Relaxed structures: In5Ga2P2As5

In In5Ga2P2As5, one In atom in 20 (site 1 of 5) was replaced by Cd or Pb. All runs used one cell of 56 atoms, in which the atoms and the lattice relaxed.

In5Ga2P2As5 (Cm), relaxed in r2SCAN+rVV10:
{"group": "Cm", "cell": {"a": 7.227, "b": 4.173, "c": 24.035, "beta": 95.74}, "sites": [["As", "2a", 0.0753, 0.5, 0.7259], ["As", "2a", 0.1423, 0, 0.4272], ["As", "2a", 0.2863, 0, 0.859], ["As", "2a", 0.3588, 0.5, 0.5767], ["As", "2a", 0.4259, 0, 0.2778], ["Ga", "2a", 0.0343, 0, 0.1029], ["Ga", "2a", 0.1093, 0.5, 0.8279], ["In", "2a", 0.1789, 0, 0.5367], ["In", "2a", 0.2459, 0.5, 0.2377], ["In", "2a", 0.3231, 0, 0.9693], ["In", "2a", 0.3955, 0.5, 0.6861], ["In", "2a", 0.4624, 0, 0.3872], ["P", "2a", 0.0015, 0, 0.0045], ["P", "2a", 0.2103, 0.5, 0.131]]}

In5Ga2P2As5 (started in Cm), relaxed in revPBE0:
{"group": "R3m", "cell": {"a": 4.206, "c": 72.433}, "sites": [["As", "3a", 0, 0, 0.1424], ["As", "3a", 0, 0, 0.2864], ["As", "3a", 0, 0, 0.426], ["As", "3a", 0, 0, 0.5751], ["As", "3a", 0, 0, 0.8588], ["Ga", "3a", 0, 0, 0.0343], ["Ga", "3a", 0, 0, 0.6092], ["In", "3a", 0, 0, 0.1789], ["In", "3a", 0, 0, 0.3232], ["In", "3a", 0, 0, 0.4625], ["In", "3a", 0, 0, 0.7461], ["In", "3a", 0, 0, 0.8953], ["P", "3a", 0, 0, 0.0015], ["P", "3a", 0, 0, 0.7106]]}

Cd substituting for In (site 1 of 5) in In5Ga2P2As5 (Cm), 1 in 20, relaxed in r2SCAN:
56
Lattice="-4.1799 7.2451 0.0001 8.3644 0.0026 -0.0001 -4.1812 2.414 -24.0614" pbc="T T T"
P 0.008 2.411 -23.954
P 4.174 2.412 -23.954
P -2.09 6.048 -23.954
P 2.093 6.039 -23.969
Ga -0.012 2.423 -21.618
Ga 4.198 2.425 -21.618
Ga -2.089 6.021 -21.618
Ga 2.094 6.039 -21.612
P -2.089 3.622 -20.886
P 2.093 3.624 -20.922
P -4.18 7.244 -20.922
P 0.004 7.246 -20.922
In 2.093 3.626 -18.377
In -4.181 7.243 -18.377
In 0.006 7.244 -18.377
In -2.089 3.622 -18.348
As -4.185 4.832 -17.375
As 0.006 4.834 -17.375
As -6.271 8.447 -17.374
As -2.088 8.453 -17.391
In -4.184 4.831 -14.756
In 0.005 4.833 -14.756
In -6.27 8.448 -14.756
In -2.088 8.453 -14.772
As 0.003 2.414 -13.786
As 4.18 2.416 -13.786
As -2.09 6.041 -13.786
As 2.092 6.04 -13.77
In 0.005 2.413 -11.155
In 4.179 2.415 -11.155
In -2.089 6.042 -11.155
In 2.093 6.039 -11.14
As -2.091 3.623 -10.2
As 2.091 3.622 -10.177
As -4.179 7.247 -10.177
As -0.001 7.248 -10.177
In -2.089 3.622 -7.565
In 2.093 3.624 -7.537
In -4.18 7.244 -7.537
In 0.003 7.246 -7.537
As 2.091 1.209 -6.576
As 6.273 1.219 -6.592
As -0.007 4.827 -6.592
As 4.191 4.828 -6.592
Ga 2.092 1.208 -4.107
Ga 6.274 1.185 -4.123
Ga 0.023 4.843 -4.123
Ga 4.162 4.845 -4.123
As -0.003 2.418 -3.374
As 4.186 2.419 -3.374
As -2.09 6.034 -3.374
As 2.092 6.04 -3.371
In 0.026 2.401 -0.704
In 4.159 2.402 -0.705
Cd 2.094 6.039 -0.722
In -2.089 6.066 -0.705

Cd substituting for In (site 1 of 5) in In5Ga2P2As5 (Cm), 1 in 20, relaxed in PBEsol:
56
Lattice="-4.1661 7.2178 -0.0008 8.3339 0.0009 0.0008 -4.169 2.407 -23.9759" pbc="T T T"
P 0.015 2.398 -23.871
P 4.147 2.398 -23.871
P -2.085 6.036 -23.872
P 2.082 6.017 -23.884
Ga -0.015 2.415 -21.537
Ga 4.179 2.415 -21.537
Ga -2.085 6 -21.537
Ga 2.082 6.016 -21.53
P 2.082 3.61 -20.861
P -4.168 7.219 -20.862
P -0.001 7.219 -20.862
P -2.085 3.61 -20.826
In -2.084 3.61 -18.3
In 2.083 3.613 -18.329
In -4.17 7.217 -18.33
In 0.002 7.218 -18.329
As -4.173 4.815 -17.32
As 0.004 4.816 -17.32
As -6.251 8.416 -17.32
As -2.084 8.422 -17.337
In -4.171 4.815 -14.712
In 0.002 4.815 -14.711
In -6.251 8.418 -14.712
In -2.084 8.422 -14.729
As 0.001 2.406 -13.739
As 4.162 2.406 -13.739
As -2.085 6.02 -13.74
As 2.082 6.017 -13.722
In 0.004 2.404 -11.118
In 4.162 2.405 -11.118
In -2.084 6.021 -11.119
In 2.083 6.016 -11.102
As -2.085 3.61 -10.164
As 2.082 3.608 -10.137
As -4.165 7.22 -10.138
As -0.003 7.22 -10.138
In -2.083 3.609 -7.54
In 2.084 3.61 -7.508
In -4.167 7.218 -7.509
In 0.001 7.218 -7.509
As 6.25 1.214 -6.556
As -0.009 4.808 -6.557
As 4.175 4.808 -6.557
As 2.083 1.204 -6.541
Ga 2.083 1.204 -4.076
Ga 6.25 1.179 -4.093
Ga 0.022 4.825 -4.093
Ga 4.145 4.826 -4.093
As -0.005 2.409 -3.353
As 4.171 2.41 -3.353
As -2.083 6.01 -3.353
As 2.083 6.016 -3.339
In 0.026 2.391 -0.695
In 4.141 2.392 -0.694
In -2.083 6.045 -0.695
Cd 2.084 6.015 -0.713

Cd substituting for In (site 1 of 5) in In5Ga2P2As5 (Cm), 1 in 20, relaxed in r2SCAN+rVV10:
56
Lattice="-4.1621 7.2131 -0.0001 8.3278 0.0021 0.0001 -4.1636 2.4039 -23.979" pbc="T T T"
P 0.01 2.399 -23.873
P 4.153 2.401 -23.873
P -2.081 6.023 -23.873
P 2.083 6.013 -23.888
Ga -0.013 2.412 -21.543
Ga 4.178 2.414 -21.543
Ga -2.08 5.995 -21.543
Ga 2.084 6.012 -21.537
P 2.083 3.608 -20.854
P -4.162 7.213 -20.854
P 0.002 7.214 -20.854
P -2.081 3.606 -20.817
In -2.08 3.606 -18.287
In 2.084 3.61 -18.318
In -4.164 7.211 -18.318
In 0.005 7.212 -18.318
As -4.168 4.811 -17.314
As 0.006 4.812 -17.314
As -6.244 8.409 -17.314
As -2.08 8.416 -17.332
In -4.166 4.81 -14.707
In 0.005 4.811 -14.707
In -6.244 8.411 -14.707
In -2.08 8.416 -14.725
As 0.003 2.404 -13.737
As 4.161 2.405 -13.737
As -2.081 6.015 -13.737
As 2.083 6.013 -13.72
In 0.005 2.402 -11.118
In 4.16 2.403 -11.118
In -2.081 6.017 -11.118
In 2.083 6.012 -11.101
As -2.082 3.607 -10.164
As 2.082 3.606 -10.138
As -4.161 7.215 -10.138
As -0.001 7.216 -10.138
In -2.081 3.606 -7.542
In 2.083 3.608 -7.51
In -4.162 7.213 -7.51
In 0.003 7.214 -7.51
As 6.246 1.214 -6.565
As -0.008 4.805 -6.565
As 4.173 4.806 -6.565
As 2.082 1.203 -6.549
Ga 2.082 1.203 -4.089
Ga 6.246 1.18 -4.106
Ga 0.022 4.822 -4.106
Ga 4.144 4.823 -4.106
As -0.004 2.407 -3.362
As 4.168 2.408 -3.362
As -2.081 6.007 -3.362
As 2.083 6.013 -3.359
In 0.026 2.39 -0.705
In 4.14 2.392 -0.706
In -2.08 6.039 -0.706
Cd 2.084 6.012 -0.725

Cd substituting for In (site 1 of 5) in In5Ga2P2As5 (Cm), 1 in 20, relaxed in HSE06:
56
Lattice="-4.1773 7.2445 0.0012 8.3625 0.0046 -0.0012 -4.1764 2.4112 -24.1093" pbc="T T T"
P 0.009 2.411 -23.998
P 4.18 2.413 -23.999
P -2.085 6.043 -23.997
P 2.097 6.038 -24.015
Ga -0.01 2.422 -21.658
Ga 4.201 2.424 -21.66
Ga -2.084 6.019 -21.658
Ga 2.097 6.038 -21.652
P 2.096 3.624 -20.953
P -4.175 7.242 -20.952
P 0.008 7.245 -20.952
P -2.086 3.621 -20.915
In -2.085 3.62 -18.383
In 2.096 3.625 -18.413
In -4.176 7.241 -18.411
In 0.009 7.244 -18.412
As -4.182 4.831 -17.404
As 0.01 4.833 -17.405
As -6.265 8.444 -17.404
As -2.084 8.452 -17.421
In -4.179 4.829 -14.787
In 0.009 4.831 -14.788
In -6.264 8.446 -14.786
In -2.083 8.452 -14.802
As 0.005 2.413 -13.814
As 4.181 2.416 -13.815
As -2.086 6.04 -13.813
As 2.095 6.039 -13.799
In 0.008 2.412 -11.185
In 4.181 2.414 -11.185
In -2.085 6.041 -11.184
In 2.096 6.039 -11.17
As -2.088 3.622 -10.225
As 2.093 3.622 -10.202
As -4.175 7.245 -10.201
As 0.003 7.248 -10.201
In -2.087 3.621 -7.592
In 2.094 3.624 -7.562
In -4.176 7.243 -7.561
In 0.006 7.246 -7.561
As 2.091 1.209 -6.595
As 6.273 1.221 -6.612
As -0.006 4.826 -6.611
As 4.193 4.828 -6.611
Ga 2.092 1.208 -4.117
Ga 6.274 1.187 -4.136
Ga 0.025 4.842 -4.135
Ga 4.164 4.845 -4.136
As -0.003 2.418 -3.372
As 4.187 2.42 -3.374
As -2.087 6.033 -3.372
As 2.094 6.04 -3.376
In 0.028 2.4 -0.701
In 4.159 2.403 -0.702
Cd 2.095 6.039 -0.725
In -2.087 6.066 -0.701

Pb substituting for In (site 1 of 5) in In5Ga2P2As5 (Cm), 1 in 20, spin-polarized, relaxed in r2SCAN:
56
Lattice="-4.2115 7.2888 0.0014 8.418 -0.0028 -0.0014 -4.2057 2.4281 -24.0212" pbc="T T T"
P -4.137 2.46 -23.873
P -0.093 2.482 -23.867
P -2.096 5.996 -23.873
P 2.112 6.067 -23.901
Ga -0.01 2.434 -21.491
Ga 4.215 2.428 -21.496
Ga -2.104 6.068 -21.495
Ga 2.105 6.071 -21.523
P 2.104 3.642 -20.868
P -4.21 7.289 -20.867
P 0.002 7.285 -20.865
P -2.107 3.645 -20.833
In -2.11 3.647 -18.271
In 2.103 3.642 -18.3
In -4.211 7.289 -18.299
In 0.002 7.285 -18.298
As -2.104 8.501 -17.352
As -4.217 4.864 -17.339
As 0.004 4.858 -17.341
As -6.314 8.499 -17.34
In -4.213 4.861 -14.707
In 0.003 4.859 -14.71
In -6.314 8.5 -14.709
In -2.105 8.501 -14.72
As 0.004 2.426 -13.769
As 4.209 2.425 -13.769
As -2.104 6.074 -13.767
As 2.104 6.071 -13.753
In 0.006 2.425 -11.137
In 4.209 2.424 -11.136
In -2.103 6.075 -11.135
In 2.105 6.071 -11.122
As -2.101 3.642 -10.197
As 2.107 3.639 -10.178
As -4.206 7.287 -10.176
As -0.001 7.287 -10.176
In -2.103 3.643 -7.57
In 2.107 3.638 -7.546
In -4.206 7.288 -7.545
In -0.002 7.287 -7.544
As 2.108 1.212 -6.592
As 6.317 1.216 -6.61
As -0.002 4.853 -6.608
As 4.216 4.852 -6.609
Ga 6.319 1.236 -4.159
Ga -0.019 4.841 -4.158
Ga 4.24 4.838 -4.159
Ga 2.108 1.211 -4.141
As 2.112 6.067 -3.516
As 0.007 2.425 -3.398
As 4.212 2.422 -3.401
As -2.1 6.073 -3.4
In 4.226 2.445 -0.755
In -2.113 6.05 -0.753
In -0.011 2.435 -0.749
Pb 2.08 6.085 -0.747

Pb substituting for In (site 1 of 5) in In5Ga2P2As5 (Cm), 1 in 20, spin-polarized, relaxed in PBEsol:
56
Lattice="-4.1972 7.2636 0.0019 8.389 -0.0031 -0.0019 -4.1898 2.419 -23.9245" pbc="T T T"
P -4.125 2.449 -23.777
P -0.085 2.469 -23.771
P -2.088 5.978 -23.777
P 2.106 6.045 -23.801
Ga -0.004 2.423 -21.398
Ga 4.199 2.417 -21.404
Ga -2.095 6.049 -21.402
Ga 2.099 6.049 -21.428
P -2.097 3.631 -20.762
P 2.099 3.628 -20.788
P -4.193 7.262 -20.786
P 0.003 7.259 -20.786
In -2.101 3.633 -18.209
In 2.098 3.628 -18.232
In -4.194 7.263 -18.23
In 0.004 7.258 -18.23
As -4.201 4.845 -17.274
As 0.005 4.839 -17.278
As -6.29 8.47 -17.276
As -2.094 8.469 -17.285
In -4.197 4.843 -14.652
In 0.004 4.841 -14.655
In -6.292 8.47 -14.653
In -2.097 8.471 -14.663
As 0.005 2.417 -13.715
As 4.196 2.416 -13.715
As 2.098 6.049 -13.702
As -2.096 6.051 -13.714
In 0.006 2.417 -11.093
In 4.195 2.416 -11.093
In 2.097 6.05 -11.08
In -2.096 6.053 -11.091
As -2.093 3.629 -10.155
As 2.1 3.627 -10.138
As -4.192 7.262 -10.136
As -0.001 7.261 -10.136
In -2.097 3.631 -7.536
In 2.098 3.626 -7.517
In -4.192 7.264 -7.515
In -0.002 7.262 -7.514
As 2.1 1.208 -6.566
As 6.295 1.21 -6.58
As -0.002 4.837 -6.578
As 4.199 4.836 -6.579
Ga 2.1 1.208 -4.119
Ga 6.297 1.235 -4.133
Ga -0.022 4.823 -4.131
Ga 4.227 4.82 -4.133
As 2.104 6.046 -3.501
As 0.007 2.416 -3.38
As 4.196 2.413 -3.384
As -2.093 6.053 -3.382
In -0.012 2.427 -0.741
In 4.212 2.437 -0.747
In -2.106 6.027 -0.745
Pb 2.073 6.063 -0.747

Pb substituting for In (site 1 of 5) in In5Ga2P2As5 (Cm), 1 in 20, spin-polarized, relaxed in r2SCAN+rVV10:
56
Lattice="-4.194 7.2584 0.0016 8.3829 -0.003 -0.0016 -4.1878 2.4178 -23.9273" pbc="T T T"
P -4.121 2.448 -23.781
P -0.094 2.473 -23.774
P -2.086 5.972 -23.781
P 2.105 6.04 -23.807
Ga -0.009 2.423 -21.405
Ga 4.197 2.417 -21.411
Ga -2.094 6.043 -21.409
Ga 2.097 6.045 -21.436
P -2.098 3.63 -20.755
P 2.096 3.626 -20.79
P -4.192 7.258 -20.789
P 0.002 7.254 -20.787
In -2.101 3.631 -18.202
In 2.095 3.626 -18.231
In -4.192 7.259 -18.23
In 0.003 7.254 -18.229
As -4.2 4.843 -17.27
As 0.004 4.837 -17.274
As -6.287 8.464 -17.272
As -2.094 8.464 -17.285
In -4.196 4.841 -14.65
In 0.004 4.838 -14.654
In -6.288 8.464 -14.652
In -2.096 8.465 -14.664
As 0.004 2.416 -13.714
As 4.192 2.415 -13.714
As -2.095 6.048 -13.713
As 2.095 6.046 -13.697
In 0.007 2.415 -11.094
In 4.191 2.414 -11.093
In -2.095 6.05 -11.092
In 2.095 6.046 -11.078
As -2.092 3.626 -10.156
As 2.099 3.624 -10.136
As -4.189 7.257 -10.134
As -0.002 7.256 -10.134
In -2.095 3.628 -7.54
In 2.097 3.623 -7.516
In -4.189 7.258 -7.515
In -0.002 7.257 -7.514
As 2.099 1.207 -6.565
As 6.291 1.211 -6.581
As -0.003 4.833 -6.58
As 4.198 4.832 -6.581
Ga 2.099 1.206 -4.123
Ga 6.293 1.231 -4.139
Ga -0.019 4.82 -4.138
Ga 4.223 4.817 -4.139
As 2.103 6.041 -3.503
As 0.007 2.414 -3.386
As 4.195 2.412 -3.39
As -2.091 6.047 -3.388
In 4.209 2.436 -0.755
In -2.105 6.023 -0.753
In -0.01 2.424 -0.749
Pb 2.069 6.061 -0.746
